NaInPI (R3m)

The starting structure is that of NaInSe2 (R-3m), with Se replaced by equal parts of P and I in one ordered arrangement.

How was it computed?
Structure relaxed by PBEsol in the program GPAW. Also run on that structure: the hybrid HSE06@PBE (GPAW) and r2SCAN (VASP). Relaxed separately: the machine-learned potential PET-OMat-S.

Computing times, on virtual CPUs of a shared server
Method | k-points | One run
PBEsol (GPAW) | 10×10×10 | 2.8 min on 4 CPUs
r2SCAN (VASP) | 10×10×10 | not given
HSE06@PBE (GPAW) | 6×6×6 | 11 min on 4 CPUs
PET-OMat-S | n/a | under 1 s on 1 CPU
One run is the wall time to compute the 4-atom cell from scratch, at fixed geometry with those k-points, plus any analysis of its bands, orbitals and charges, which differs between methods.

A machine-learned potential finds that this structure, once disturbed, distorts and gains at least 55 meV per atom. Spin-orbit coupling is left out of the properties listed below, though the crystal holds I. The formation energy's elemental references include the I2 molecule and orthorhombic P. In r2SCAN, the valence edge lies off the points of symmetry and was only roughly located, which at times puts the hole mass 10% or more off.

Where are the atoms?
{"space_group": "R3m (No. 160, hexagonal axes)", "abc_angstrom": [4.108, 4.108, 22.103], "angles": [90, 90, 120], "sites": [["Na", "3a", 0, 0, 0.5095], ["P", "3a", 0, 0, 0.2657], ["In", "3a", 0, 0, 0.9746], ["I", "3a", 0, 0, 0.7503]]}

What does the calculation predict?
Property | Method and value
Band gap (eV) | PBEsol gives 0.79, HSE06@PBE gives 1.42, r2SCAN gives 1.16
Formation energy (eV/atom) | PBEsol gives −0.583, PET-OMat-S gives −0.554
Volume per atom (Å³) | PBEsol gives 26.92, PET-OMat-S gives 28.55
Harmonic-mean electron mass (m_e) | r2SCAN gives 0.377
Harmonic-mean hole mass (m_e) | r2SCAN gives 0.35

In PBEsol the gap is indirect; the valence edge is mainly P p.

What is known of its stability?
At 0 K, PET-OMat-S finds a vibration that is very soft or unstable.